Crystal record: HfZrCO (R3m)

The starting structure is that of HfN (Fm-3m), with half of the Hf replaced by Zr and N replaced by equal parts of C and O in one ordered arrangement.

The DFT code relaxed the cell in PBEsol, with the DFT code's soft PAW datasets, plane waves to 420 eV, Gaussian smearing of 0.1 eV. A copy was also relaxed with the machine-learned potential MACE-MPA-0.

Computing times, on virtual CPUs of a shared Intel Xeon (Granite Rapids) server
Method | k-points | One run
PBEsol | 15×15×15 | 84 s on 2 CPUs
r2SCAN | 15×15×15 | 3 min on 1 CPU
MACE-MPA-0 | n/a | under 1 s on 1 CPU
One run is the wall time to compute the 4-atom cell from scratch, at fixed geometry with those k-points, plus any analysis of its bands, orbitals and charges, which differs between methods.

The density of states is a broadened average over interpolated bands, and can be 20% or more from the value at the Fermi level itself. The formation energy's elemental references include diamond-cubic C. The Fermi velocity is from interpolated bands, which at times puts it 10 to 20% too low.

Trigonal, R3m (No. 160, hexagonal axes), with a = 3.241 Å, c = 16.032 Å
C 3a (0, 0, 0.7525)
O 3a (0, 0, 0.2475)
Zr 3a (0, 0, 0.0063)
Hf 3a (0, 0, 0.4937)

At 0 K, PBEsol finds no imaginary vibration at the zone centre.

Property | Method and value
Formation energy (eV/atom) | PBEsol gives −1.869, MACE-MPA-0 gives −1.864
Volume per atom (Å³) | PBEsol gives 12.16, MACE-MPA-0 gives 12.46
Bulk modulus (GPa) | MACE-MPA-0 gives 216
Density of states at E_F (states/eV per atom) | PBEsol gives 0.28
Highest phonon at Γ (cm⁻¹) | PBEsol gives 658, MACE-MPA-0 gives 499
Mean Fermi velocity (10⁵ m/s) | PBEsol gives 6.9

It has no band gap in PBEsol, and the states at the Fermi level are mainly Zr d and Hf d.